Relaxed structures: TiGeSi

Films of TiGeSi with (110) faces were cut to different thicknesses. Each has the bulk's composition, and bare surfaces. Indices refer to the conventional cell of the ordered crystal (F222). The in-plane lattice was held at the bulk's, and all atoms relaxed.

The (110) surface of TiGeSi (F222), 4.2 Å film, relaxed in r2SCAN:
12
Lattice="8.6349 0 0 0 4.8795 0 0 0 16.5077" pbc="T T F"
Ge 4.932 2.265 6.625
Si 5.89 4.704 6.754
Ti 2.52 1.306 7.216
Ti 8.268 3.766 7.205
Ge 8.594 1.287 7.843
Si 2.177 3.692 7.937
Si 6.494 2.352 8.57
Ge 4.276 4.758 8.665
Ti 3.951 2.279 9.303
Ti 6.838 4.738 9.292
Si 1.573 1.34 9.754
Ge 0.614 3.78 9.883

The (110) surface of TiGeSi (F222), 6.3 Å film, relaxed in r2SCAN:
18
Lattice="8.6349 0 0 0 4.8795 0 0 0 18.6123" pbc="T T F"
Ge 4.185 2.424 6.327
Si 6.657 4.617 6.452
Ge 4.494 0.217 7.689
Ge 8.234 1.225 7.684
Si 2.523 3.65 7.766
Si 6.317 2.664 7.884
Ti 0.076 3.693 8.139
Ti 2.062 1.248 8.193
Ti 4.35 2.403 9.306
Ti 6.427 4.843 9.306
Ti 2.062 3.558 10.419
Ti 0.076 1.113 10.473
Si 6.317 2.142 10.728
Si 2.523 1.156 10.847
Ge 8.234 3.581 10.928
Ge 4.494 4.589 10.923
Si 6.657 0.189 12.16
Ge 4.185 2.382 12.285

The (110) surface of TiGeSi (F222), 8.4 Å film, relaxed in r2SCAN:
24
Lattice="8.6349 0 0 0 4.8795 0 0 0 20.717" pbc="T T F"
Ge 4.102 2.682 6.601
Si 6.724 0.266 6.733
Ti 2.175 1.187 7.306
Ti 8.615 3.628 7.263
Ge 4.448 0.117 7.792
Si 6.349 2.564 7.806
Ge 8.548 1.209 8.399
Si 2.22 3.642 8.435
Ti 4.324 2.434 9.414
Ti 6.468 4.869 9.43
Si 2.17 1.126 9.93
Ge 8.618 3.568 9.939
Ge 4.301 0 10.778
Si 6.488 2.442 10.787
Ti 0.006 1.134 11.302
Ti 2.15 3.579 11.287
Ge 4.231 2.359 12.318
Si 6.538 4.806 12.282
Si 2.031 1.004 12.911
Ge 0.13 3.451 12.925
Ti 6.493 2.381 13.411
Ti 4.298 4.82 13.454
Si 2.407 3.302 13.984
Ge 8.42 0.886 14.116
